Relaxed structures: Hf3S5Se

Shear strain was applied to Hf3S5Se between [010] and [100]. The strain is the decrease of the right angle between them, in hundredths of a radian. Indices refer to the conventional cell of the ordered crystal (Cm). On the hexagonal axes of the simpler crystal in which S and Se aren't told apart, [010] is of the type <11-20>. Only the atoms relaxed in the strained cells.

Hf3S5Se (Cm), relaxed in HSE06+D3 (VASP):
{"group": "Cm", "cell": {"a": 13.719, "b": 3.636, "c": 8.771, "beta": 106.81}, "sites": [["Hf", "2a", 0.1659, 0.5, 0.3374], ["Hf", "2a", 0.3322, 0, 0.6671], ["Hf", "2a", 0.4979, 0.5, 0.9995], ["S", "2a", 0.0321, 0, 0.2993], ["S", "2a", 0.1984, 0.5, 0.6355], ["S", "2a", 0.2994, 0, 0.3691], ["S", "2a", 0.3663, 0, 0.9678], ["S", "2a", 0.4648, 0.5, 0.699], ["Se", "2a", 0.1429, 0.5, 0.0255]]}

Hf3S5Se (Cm), relaxed in rev-vdW-DF2 (VASP):
{"group": "Cm", "cell": {"a": 13.373, "b": 3.635, "c": 8.631, "beta": 105.18}, "sites": [["Hf", "2a", 0.1656, 0.5, 0.3377], ["Hf", "2a", 0.3328, 0, 0.6664], ["Hf", "2a", 0.4974, 0.5, 0.0001], ["S", "2a", 0.0281, 0, 0.3036], ["S", "2a", 0.1952, 0.5, 0.6394], ["S", "2a", 0.3029, 0, 0.3645], ["S", "2a", 0.3623, 0, 0.9709], ["S", "2a", 0.4691, 0.5, 0.6956], ["Se", "2a", 0.1467, 0.5, 0.0217]]}

Hf3S5Se (Cm), relaxed in r2SCAN+D3(BJ) (VASP):
{"group": "Cm", "cell": {"a": 13.445, "b": 3.641, "c": 8.668, "beta": 105.41}, "sites": [["Hf", "2a", 0.1658, 0.5, 0.3376], ["Hf", "2a", 0.3325, 0, 0.6667], ["Hf", "2a", 0.4976, 0.5, 0.9997], ["S", "2a", 0.0299, 0, 0.3016], ["S", "2a", 0.1966, 0.5, 0.6375], ["S", "2a", 0.3015, 0, 0.3667], ["S", "2a", 0.3641, 0, 0.9695], ["S", "2a", 0.4671, 0.5, 0.6971], ["Se", "2a", 0.1448, 0.5, 0.0236]]}

Hf3S5Se (Cm), +0.75% shear strain between [010] and [100], relaxed in HSE06+D3 (VASP):
9
Lattice="-3.6363 -0.014 -0.0002 1.8433 6.8687 0.0822 -0.0085 -2.433 -8.4222" pbc="T T T"
Hf -1.803 4.394 -8.336
S 0.021 2.673 -8.092
S -1.811 4.67 -5.81
Hf 0.011 2.936 -5.564
S -1.802 1.171 -5.321
S 0.002 3.211 -3.058
Hf -1.812 1.449 -2.814
S 0.01 -0.287 -2.517
Se -1.823 1.892 -0.19

Hf3S5Se (Cm), +0.75% shear strain between [010] and [100], relaxed in rev-vdW-DF2 (VASP):
9
Lattice="-3.6349 -0.0136 0 1.8426 6.6933 -0.0046 -0.0085 -2.2656 -8.3289" pbc="T T T"
S 0.02 2.645 -8.09
S -1.811 4.69 -5.798
Hf 0.011 2.941 -5.553
S -1.802 1.155 -5.327
S 0.002 3.225 -3.039
Hf -1.812 1.442 -2.815
S 0.01 -0.312 -2.529
Se -1.822 1.906 -0.182
Hf -1.793 6.644 -0.005

Hf3S5Se (Cm), +0.75% shear strain between [010] and [100], relaxed in r2SCAN+D3(BJ) (VASP):
9
Lattice="-3.6415 -0.0137 0 1.8459 6.7306 0.0074 -0.0085 -2.2932 -8.3581" pbc="T T T"
Hf -1.804 4.392 -8.349
S 0.02 2.673 -8.098
S -1.814 4.677 -5.819
Hf 0.011 2.943 -5.568
S -1.806 1.175 -5.326
S 0.002 3.213 -3.06
Hf -1.815 1.449 -2.819
S 0.01 -0.289 -2.521
Se -1.825 1.886 -0.194

Hf3S5Se (Cm), +1.5% shear strain between [010] and [100], relaxed in HSE06+D3 (VASP):
9
Lattice="-3.6363 -0.0279 -0.0003 1.8684 6.8757 0.0823 -0.0171 -2.433 -8.4222" pbc="T T T"
Hf -1.786 4.387 -8.336
S 0.041 2.672 -8.092
S -1.805 4.663 -5.81
Hf 0.022 2.936 -5.564
S -1.787 1.164 -5.321
S 0.003 3.211 -3.058
Hf -1.807 1.442 -2.814
S 0.021 -0.287 -2.517
Se -1.828 1.885 -0.19

Hf3S5Se (Cm), +1.5% shear strain between [010] and [100], relaxed in rev-vdW-DF2 (VASP):
9
Lattice="-3.6349 -0.0272 0 1.8677 6.7002 -0.0046 -0.0171 -2.2656 -8.3289" pbc="T T T"
S 0.041 2.646 -8.09
S -1.804 4.683 -5.798
Hf 0.022 2.941 -5.553
S -1.787 1.148 -5.327
S 0.003 3.225 -3.039
Hf -1.806 1.436 -2.815
S 0.02 -0.312 -2.529
Se -1.826 1.899 -0.182
Hf -1.769 6.637 -0.005

Hf3S5Se (Cm), +1.5% shear strain between [010] and [100], relaxed in r2SCAN+D3(BJ) (VASP):
9
Lattice="-3.6415 -0.0274 0 1.871 6.7375 0.0074 -0.0171 -2.2932 -8.3581" pbc="T T T"
Hf -1.789 4.385 -8.349
S 0.04 2.673 -8.098
S -1.807 4.669 -5.819
Hf 0.023 2.943 -5.568
S -1.79 1.168 -5.326
S 0.003 3.213 -3.06
Hf -1.808 1.442 -2.819
S 0.02 -0.289 -2.521
Se -1.829 1.879 -0.194

Hf3S5Se (Cm), +2.25% shear strain between [010] and [100], relaxed in HSE06+D3 (VASP):
9
Lattice="-3.6363 -0.0419 -0.0005 1.8935 6.8827 0.0824 -0.0256 -2.433 -8.4222" pbc="T T T"
Hf -1.771 4.38 -8.336
S 0.062 2.673 -8.092
S -1.798 4.656 -5.81
Hf 0.033 2.936 -5.564
S -1.771 1.157 -5.321
S 0.004 3.211 -3.058
Hf -1.8 1.435 -2.814
S 0.031 -0.287 -2.517
Se -1.832 1.877 -0.19

Hf3S5Se (Cm), +2.25% shear strain between [010] and [100], relaxed in rev-vdW-DF2 (VASP):
9
Lattice="-3.6349 -0.0408 0 1.8928 6.707 -0.0046 -0.0256 -2.2656 -8.3289" pbc="T T T"
S 0.061 2.646 -8.09
S -1.797 4.676 -5.798
Hf 0.033 2.941 -5.553
S -1.772 1.141 -5.327
S 0.005 3.225 -3.039
Hf -1.8 1.428 -2.815
S 0.03 -0.312 -2.529
Se -1.83 1.892 -0.183
Hf -1.744 6.631 -0.005

Hf3S5Se (Cm), +2.25% shear strain between [010] and [100], relaxed in r2SCAN+D3(BJ) (VASP):
9
Lattice="-3.6415 -0.0411 0 1.8962 6.7443 0.0074 -0.0256 -2.2932 -8.3581" pbc="T T T"
Hf -1.773 4.378 -8.349
S 0.061 2.674 -8.097
S -1.8 4.663 -5.819
Hf 0.034 2.943 -5.567
S -1.775 1.162 -5.326
S 0.006 3.213 -3.06
Hf -1.803 1.435 -2.819
S 0.03 -0.289 -2.521
Se -1.833 1.872 -0.195
